Tetragonal NaAg3Cl3Br from first principles

This crystal was derived from Na4Cl3Br (Pm-3m) by replacing 75% of the Na by Ag in an ordered pattern.

Method
We optimised the atoms and lattice with plane-wave r2SCAN in our DFT code, keeping the symmetry. We then ran the hybrid HSE06 (VASP) on the result. For comparison we relaxed it with PBEsol (our DFT code).

Computing times, on virtual CPUs of a shared AMD EPYC server
Method | k-points | One run
r2SCAN (our DFT code) | 4×4×4 | 24 s on 1 CPU
PBEsol (our DFT code) | 4×4×4 | 23 s on 1 CPU
r2SCAN+D3(BJ)-ATM (our DFT code) | 4×4×4 | 21 s on 1 CPU
r2SCAN-L (VASP) | 4×4×4 | not given
HSE06 (VASP) | 3×3×3 | not given
DD-r2SCANH (VASP) | 3×3×3 | not given
HSE06+BSE (VASP) | 6×6×6 | not given
One run is the wall time to compute the 8-atom cell from scratch, at fixed geometry with those k-points, plus any analysis of its bands, orbitals and charges, which differs between methods. One run of DD-r2SCANH (VASP) leaves out the run for its permittivity. The time of a method with +BSE in its name includes its semilocal bands and screening, but not the run whose gap it borrows.

The formation energy's elemental references include the Br2 molecule.

Structure
The crystal is tetragonal (P4/mmm). Its primitive cell in extended XYZ format, in Å:
8
Lattice="5.5945 0 0 0 5.5945 0 0 0 5.6904" pbc="T T T"
Ag 0 0 0
Ag 0 2.797 2.845
Ag 2.797 0 2.845
Na 2.797 2.797 0
Cl 2.797 0 0
Cl 0 2.797 0
Cl 0 0 2.845
Br 2.797 2.797 2.845

Na has 2 Br at 2.85 and 4 Cl at 2.80 Å.

Stability
At 0 K, r2SCAN finds no imaginary vibration at the zone centre, though AM05 in the program VASP finds a vibration that is very soft or unstable.

Properties
Band gap (eV): r2SCAN gives 1.42, HSE06 gives 2.26, PBEsol gives 0.64
Formation energy (eV/atom): r2SCAN gives −0.967, PBEsol gives −0.752
Volume per atom (Å³): r2SCAN gives 22.26, PBEsol gives 21.25
Mean static permittivity: r2SCAN gives 11.2, PBEsol gives 13.7
Bulk modulus (GPa): PBEsol gives 47
Harmonic-mean electron mass (m_e): r2SCAN gives 0.285, PBEsol gives 0.252

In r2SCAN the gap is indirect; the valence edge is mainly Ag d and Br p; the conduction edge is mainly Ag s. The hybrid DD-r2SCANH in the program VASP disagrees on the band gap, giving 3.25 eV. Excitons were added by the Bethe-Salpeter equation (HSE06+BSE, in VASP), on r2SCAN bands moved rigidly to the gap of HSE06. In tests, such excitons' binding energies lay 10 to 90% above those of published calculations. The ions are held still. In a polar crystal their screening weakens the real binding, at times severalfold if it is well under 1 eV. The equation's k-mesh and limited bands can put its refractive index 5% off, or 10% near the absorption edge. HSE06's gap is often 1 to 3 eV too narrow in a wide-gap crystal, and about 1 eV in a thin film, which puts the excitons too low by as much, and an index up to 15% too high. In HSE06+BSE, the lowest direct exciton's binding energy is 0.51 eV and the mean refractive index at 589 nm is 2.14. The binding energy counts from the smallest direct gap, and that exciton is dark or weak.